Magnetic moments of ScFe2Co2Ge2 (Pnnm)

The starting structure is that of LuFe4Ge2 (Pnnm), with the Fe on one of its sites replaced by Co, and Lu replaced by Sc.

VASP relaxed the atoms and the lattice in PBE, with PBE PAW potentials (Sc_sv, Fe_pv, Co, Ge_d), a 520 eV cutoff, Gaussian smearing of 0.1 eV and 4×4×7 k-points along the computed cell's own vectors. The spins are collinear and spin–orbit coupling is left out, so no moment has an orbital part. An atom's moment is the part within a sphere round it, so the atoms' moments needn't add up to the cell's. In a test, such moments on V to Ni lay typically 0.2 to 0.4 μB from measured ordered moments. In a test, a search of spin orders like the one below ended with antiparallel spins for three in four known antiferromagnets, and with parallel ones for seven in eight ferromagnets.

Computing times, on virtual CPUs of a shared server
Method | k-points | Work | Runs | Total CPU time
PBE (VASP) | 4×4×7 | 1 cell of 14 atoms, relaxed | 7 | 8.4 h
A total includes any relaxation, mostly from another method's geometry, and further runs for band edges, spin states, other properties or references, whose cells and meshes can differ.

The PBE formation energy is against the pure elements, each relaxed by the same method, and has no fitted corrections. In a test on known compounds, such values lay typically 0.05 eV per atom from measured enthalpies, and over 0.18 in one case of ten. It doesn't show whether the crystal is stable against other compounds.

Property | Method and value
Net spin moment of the 14-atom cell | PBE gives 12.32 μB
Formation energy | PBE gives −0.347 eV/atom
Volume | PBE gives 13.72 Å³ per atom

In PBE the state given has parallel spins, and no gap or one of under 0.1 eV. Its spins started with sizes of 3 μB on Fe and 2.5 μB on Co. The crystal was first relaxed from a start with parallel spins, and two other patterns of signs were then tried at that geometry. The first state is the one given. The nearest other had antiparallel spins that cancel, and lay 41 meV per atom of Co or Fe above it. An order that wasn't tried may lie lower. The relaxation kept the symmetry of the atoms and their starting spins. Any distortions of under 0.02 Å were then averaged out.

The crystal is orthorhombic, Pnnm (No. 58), with a = 6.594 Å, b = 7.320 Å, c = 3.978 Å. These and the sites are of the conventional cell, and the computed one has 14 atoms.

Element | Site | Position | Spin moment in PBE (μB)
Sc | 2b | 0, 0, 1/2 | −0.10
Fe | 4g | 0.3602, 0.1097, 0 | 2.19
Co | 4g | 0.0869, 0.3481, 0 | 1.05
Ge | 4g | 0.7725, 0.1951, 0 | −0.06